Relaxed structures: Rb2PdAsP

Biaxial strain was applied to Rb2PdAsP in the (001) plane. Positive strain is tensile. Indices refer to the conventional cell of the ordered crystal (P21/m). The atoms and the rest of the lattice relaxed, so that the only stress is the imposed one.

Rb2PdAsP (P21/m), -2.4% biaxial strain in the (001) plane, relaxed in r2SCAN:
{"group": "P2_1/m", "cell": {"a": 6.527, "b": 5.971, "c": 8.139, "beta": 112.51}, "sites": [["As", "2e", 0.2821, 0.25, 0.2233], ["P", "2e", 0.0784, 0.75, 0.7999], ["Pd", "2a", 0, 0, 0], ["Rb", "2e", 0.1955, 0.75, 0.4202], ["Rb", "2e", 0.421, 0.25, 0.8405]]}

Rb2PdAsP (P21/m), -2.4% biaxial strain in the (001) plane, relaxed in PBEsol:
{"group": "P2_1/m", "cell": {"a": 6.418, "b": 5.892, "c": 8.075, "beta": 112.19}, "sites": [["As", "2e", 0.2851, 0.25, 0.224], ["P", "2e", 0.0831, 0.75, 0.8003], ["Pd", "2a", 0, 0, 0], ["Rb", "2e", 0.1952, 0.75, 0.4205], ["Rb", "2e", 0.4215, 0.25, 0.8418]]}

Rb2PdAsP (P21/m), -1.2% biaxial strain in the (001) plane, relaxed in r2SCAN:
{"group": "P2_1/m", "cell": {"a": 6.607, "b": 6.044, "c": 8.059, "beta": 113.03}, "sites": [["As", "2e", 0.2802, 0.25, 0.2242], ["P", "2e", 0.0766, 0.75, 0.7999], ["Pd", "2a", 0, 0, 0], ["Rb", "2e", 0.1958, 0.75, 0.4196], ["Rb", "2e", 0.4205, 0.25, 0.839]]}

Rb2PdAsP (P21/m), -1.2% biaxial strain in the (001) plane, relaxed in PBEsol:
{"group": "P2_1/m", "cell": {"a": 6.497, "b": 5.965, "c": 7.998, "beta": 112.7}, "sites": [["As", "2e", 0.2831, 0.25, 0.2249], ["P", "2e", 0.0815, 0.75, 0.8004], ["Pd", "2a", 0, 0, 0], ["Rb", "2e", 0.1955, 0.75, 0.42], ["Rb", "2e", 0.421, 0.25, 0.8405]]}

Rb2PdAsP (P21/m), +1.2% biaxial strain in the (001) plane, relaxed in r2SCAN:
{"group": "P2_1/m", "cell": {"a": 6.767, "b": 6.191, "c": 7.912, "beta": 114.11}, "sites": [["As", "2e", 0.2771, 0.25, 0.2255], ["P", "2e", 0.0725, 0.75, 0.7999], ["Pd", "2a", 0, 0, 0], ["Rb", "2e", 0.197, 0.75, 0.4193], ["Rb", "2e", 0.4196, 0.25, 0.8364]]}

Rb2PdAsP (P21/m), +1.2% biaxial strain in the (001) plane, relaxed in PBEsol:
{"group": "P2_1/m", "cell": {"a": 6.655, "b": 6.11, "c": 7.866, "beta": 113.75}, "sites": [["As", "2e", 0.2799, 0.25, 0.2256], ["P", "2e", 0.0769, 0.75, 0.8005], ["Pd", "2a", 0, 0, 0], ["Rb", "2e", 0.1967, 0.75, 0.4198], ["Rb", "2e", 0.4207, 0.25, 0.8394]]}

Rb2PdAsP (P21/m), +2.4% biaxial strain in the (001) plane, relaxed in r2SCAN:
{"group": "P2_1/m", "cell": {"a": 6.848, "b": 6.265, "c": 7.821, "beta": 114.67}, "sites": [["As", "2e", 0.2743, 0.25, 0.2278], ["P", "2e", 0.0727, 0.75, 0.8007], ["Pd", "2a", 0, 0, 0], ["Rb", "2e", 0.1981, 0.75, 0.4197], ["Rb", "2e", 0.4173, 0.25, 0.833]]}

Rb2PdAsP (P21/m), +2.4% biaxial strain in the (001) plane, relaxed in PBEsol:
{"group": "P2_1/m", "cell": {"a": 6.734, "b": 6.182, "c": 7.77, "beta": 114.28}, "sites": [["As", "2e", 0.2765, 0.25, 0.2286], ["P", "2e", 0.0781, 0.75, 0.8018], ["Pd", "2a", 0, 0, 0], ["Rb", "2e", 0.1981, 0.75, 0.4202], ["Rb", "2e", 0.418, 0.25, 0.8357]]}

Rb2PdAsP (P21/m), +2.4% biaxial strain in the (001) plane, other dimensions held, relaxed in r2SCAN:
{"group": "P2_1/m", "cell": {"a": 6.848, "b": 6.265, "c": 8.01, "beta": 114.07}, "sites": [["As", "2e", 0.2726, 0.25, 0.2222], ["P", "2e", 0.0736, 0.75, 0.8041], ["Pd", "2a", 0, 0, 0], ["Rb", "2e", 0.1973, 0.75, 0.4187], ["Rb", "2e", 0.4215, 0.25, 0.8413]]}

Rb2PdAsP (P21/m), +2.4% biaxial strain in the (001) plane, other dimensions held, relaxed in PBEsol:
{"group": "P2_1/m", "cell": {"a": 6.734, "b": 6.182, "c": 7.952, "beta": 113.71}, "sites": [["As", "2e", 0.2748, 0.25, 0.2231], ["P", "2e", 0.0789, 0.75, 0.8051], ["Pd", "2a", 0, 0, 0], ["Rb", "2e", 0.1976, 0.75, 0.4195], ["Rb", "2e", 0.4215, 0.25, 0.8432]]}
